NbFe6Ge6 (P6/mmm)

The starting structure is Materials Project mp-19887.

Method
VASP relaxed the atoms and the lattice in PBE, with PBE PAW potentials (Fe_pv, Ge_d, Nb_pv), a 520 eV cutoff, Gaussian smearing of 0.1 eV and 6×6×3 k-points along the computed cell's own vectors. The spins are collinear and spin–orbit coupling is left out, so no moment has an orbital part. An atom's moment is the part within a sphere round it, so the atoms' moments needn't add up to the cell's. In a test, such moments on V to Ni lay typically 0.2 to 0.4 μB from measured ordered moments. In a test, a search of spin orders like the one below ended with antiparallel spins for three in four known antiferromagnets, and with parallel ones for seven in eight ferromagnets.

Computing times, on virtual CPUs of a shared server
Method | k-points | Work | Runs | Total CPU time
PBE (VASP) | 6×6×3 | 1 cell of 13 atoms, relaxed | 8 | 11 h
A total includes any relaxation, mostly from another method's geometry, and further runs for band edges, spin states, other properties or references, whose cells and meshes can differ.

The PBE formation energy is against the pure elements, each relaxed by the same method, and has no fitted corrections. In a test on known compounds, such values lay typically 0.05 eV per atom from measured enthalpies, and over 0.18 in one case of ten. It doesn't show whether the crystal is stable against other compounds.

Structure
The crystal is hexagonal (P6/mmm). Its 13-atom cell in JSON:
{"lattice_angstrom": [[5.0359, 0.0, 0.0], [-2.518, 4.3613, 0.0], [0.0, 0.0, 8.0698]], "species": ["Fe", "Fe", "Fe", "Fe", "Fe", "Fe", "Ge", "Ge", "Ge", "Ge", "Ge", "Ge", "Nb"], "fractional": [[0.0, 0.5, 0.7504], [0.5, 0.0, 0.2496], [0.5, 0.5, 0.2496], [0.0, 0.5, 0.2496], [0.5, 0.0, 0.7504], [0.5, 0.5, 0.7504], [0.0, 0.0, 0.6647], [0.3333, 0.6667, 0.5], [0.6667, 0.3333, 0.5], [0.3333, 0.6667, 0.0], [0.6667, 0.3333, 0.0], [0.0, 0.0, 0.3353], [0.0, 0.0, 0.0]]}

Spin moments in μB, in the same order of atoms:
PBE: −2.07 2.07 2.07 2.07 −2.07 −2.07 0.03 0.00 0.00 0.00 0.00 −0.03 0.00

Results
Net spin moment of the 13-atom cell: PBE gives 0.00 μB
Formation energy: PBE gives −0.184 eV/atom
Volume: PBE gives 13.63 Å³ per atom

In PBE the state given has antiparallel spins that cancel, and no gap or one of under 0.1 eV. Its spins started with sizes of 3 μB on Fe. The crystal was first relaxed from a start with parallel spins, and two other patterns of signs were then tried at that geometry. The lower lay 52 meV per atom of Fe below the first state, so it was relaxed in its turn and is the one given. The first had parallel spins, with a net moment of 10.91 μB for this cell. An order that wasn't tried may lie lower. The relaxation kept the symmetry of the atoms and their starting spins. Any distortions of under 0.02 Å were then averaged out.